Relaxed structures: HfOS

A uniaxial stress strained HfOS along [001]. Positive strain is tensile. Indices refer to the conventional cell of the ordered crystal (P213). The atoms and the rest of the lattice relaxed, so that the only stress is the imposed one.

HfOS (P213), relaxed in r2SCAN:
{"group": "P2_13", "cell": {"a": 5.681}, "sites": [["Hf", "4a", 0.18, 0.68, 0.82], ["O", "4a", 0.0952, 0.4048, 0.5952], ["S", "4a", 0.0812, 0.9188, 0.4188]]}

HfOS (P213), relaxed in PBEsol:
{"group": "P2_13", "cell": {"a": 5.645}, "sites": [["Hf", "4a", 0.18, 0.68, 0.82], ["O", "4a", 0.0943, 0.4057, 0.5943], ["S", "4a", 0.0825, 0.9175, 0.4175]]}

HfOS (P213), -3% uniaxial strain along [001], relaxed in r2SCAN:
{"group": "P2_12_12_1", "cell": {"a": 5.51, "b": 5.725, "c": 5.747}, "sites": [["Hf", "4a", 0.0702, 0.5656, 0.9257], ["O", "4a", 0.1548, 0.3426, 0.6516], ["S", "4a", 0.1648, 0.1707, 0.1677]]}

HfOS (P213), -3% uniaxial strain along [001], relaxed in PBEsol:
{"group": "P2_12_12_1", "cell": {"a": 5.476, "b": 5.69, "c": 5.715}, "sites": [["Hf", "4a", 0.0707, 0.5651, 0.9258], ["O", "4a", 0.1553, 0.3414, 0.6525], ["S", "4a", 0.163, 0.1696, 0.1667]]}

HfOS (P213), -1.5% uniaxial strain along [001], relaxed in r2SCAN:
{"group": "P2_12_12_1", "cell": {"a": 5.595, "b": 5.705, "c": 5.711}, "sites": [["Hf", "4a", 0.0697, 0.568, 0.9278], ["O", "4a", 0.1552, 0.344, 0.6533], ["S", "4a", 0.167, 0.1698, 0.1683]]}

HfOS (P213), -1.5% uniaxial strain along [001], relaxed in PBEsol:
{"group": "P2_12_12_1", "cell": {"a": 5.561, "b": 5.671, "c": 5.676}, "sites": [["Hf", "4a", 0.0699, 0.5677, 0.9279], ["O", "4a", 0.1558, 0.3429, 0.6542], ["S", "4a", 0.1655, 0.1686, 0.1672]]}

HfOS (P213), +1.5% uniaxial strain along [001], relaxed in r2SCAN:
{"group": "P2_12_12_1", "cell": {"a": 5.652, "b": 5.656, "c": 5.765}, "sites": [["Hf", "4a", 0.072, 0.5678, 0.929], ["O", "4a", 0.1537, 0.3438, 0.6539], ["S", "4a", 0.1678, 0.1693, 0.1702]]}

HfOS (P213), +1.5% uniaxial strain along [001], relaxed in PBEsol:
{"group": "P2_12_12_1", "cell": {"a": 5.615, "b": 5.62, "c": 5.73}, "sites": [["Hf", "4a", 0.0721, 0.5677, 0.9293], ["O", "4a", 0.1544, 0.343, 0.6549], ["S", "4a", 0.1663, 0.1679, 0.1692]]}

HfOS (P213), +3% uniaxial strain along [001], relaxed in r2SCAN:
{"group": "P2_12_12_1", "cell": {"a": 5.619, "b": 5.636, "c": 5.851}, "sites": [["Hf", "4a", 0.074, 0.5655, 0.9276], ["O", "4a", 0.1525, 0.3425, 0.6525], ["S", "4a", 0.1667, 0.1699, 0.1711]]}

HfOS (P213), +3% uniaxial strain along [001], relaxed in PBEsol:
{"group": "P2_12_12_1", "cell": {"a": 5.579, "b": 5.599, "c": 5.815}, "sites": [["Hf", "4a", 0.0743, 0.5652, 0.9281], ["O", "4a", 0.153, 0.3417, 0.6536], ["S", "4a", 0.1649, 0.1684, 0.1703]]}

HfOS (P213), +3% uniaxial strain along [001], other dimensions held, relaxed in r2SCAN:
{"group": "P2_12_12_1", "cell": {"a": 5.68, "b": 5.68, "c": 5.851}, "sites": [["Hf", "4a", 0.1826, 0.6765, 0.8224], ["O", "4a", 0.0935, 0.4027, 0.5974], ["S", "4a", 0.0789, 0.9189, 0.4219]]}

HfOS (P213), +3% uniaxial strain along [001], other dimensions held, relaxed in PBEsol:
{"group": "P2_12_12_1", "cell": {"a": 5.645, "b": 5.645, "c": 5.815}, "sites": [["Hf", "4a", 0.1828, 0.6764, 0.8219], ["O", "4a", 0.0929, 0.4033, 0.5964], ["S", "4a", 0.0802, 0.9174, 0.4211]]}
